Relaxed structures from a DFT study of β-Ga2O3 (C2/m) with Sc on 8.33% of the Ga sites (3.2×10²¹ cm⁻³); periodic array of neutral dopants, site beside 6 O, at the undoped r2SCAN lattice

They can include metastable forms, forms that only their symmetry keeps from distorting, and reference structures, such as a clean host or a free molecule. Many lattices were held, and may come from another functional.

A doped cell (11 Ga, 18 O and 1 Sc atoms), relaxed in r2SCAN on the undoped crystal's lattice:
30
Lattice="-1.3886 0 5.6408 6.1282 4.5596 0.0024 -6.1282 4.5596 -0.0024" pbc="T T T"
O 1.965 3.04 0.312
O -4.087 4.557 0.338
O 2.041 6.082 0.34
Ga -2.2 1.541 1.035
Ga -2.2 4.538 1.035
Sc -2.201 7.599 1.11
O -0.296 1.5 1.388
O -0.296 4.579 1.388
O -0.2 7.599 1.394
Ga 0.67 3.04 1.652
Ga -5.368 4.572 1.676
Ga 0.76 6.067 1.678
O -2.569 3.04 2.201
O 3.503 4.66 2.258
O -2.625 5.98 2.256
O 1.199 3.04 3.417
O -4.96 4.554 3.452
O 1.168 6.085 3.454
Ga -2.091 3.04 3.972
Ga 4.035 4.593 4.004
Ga -2.093 6.046 4.001
O -1.125 7.599 4.236
O -1.081 1.533 4.267
O -1.081 4.547 4.267
Ga 0.817 1.523 4.583
Ga 0.817 4.556 4.583
Ga 0.797 7.599 4.597
O -3.417 3.04 5.286
O 2.695 4.613 5.276
O -3.433 6.026 5.274
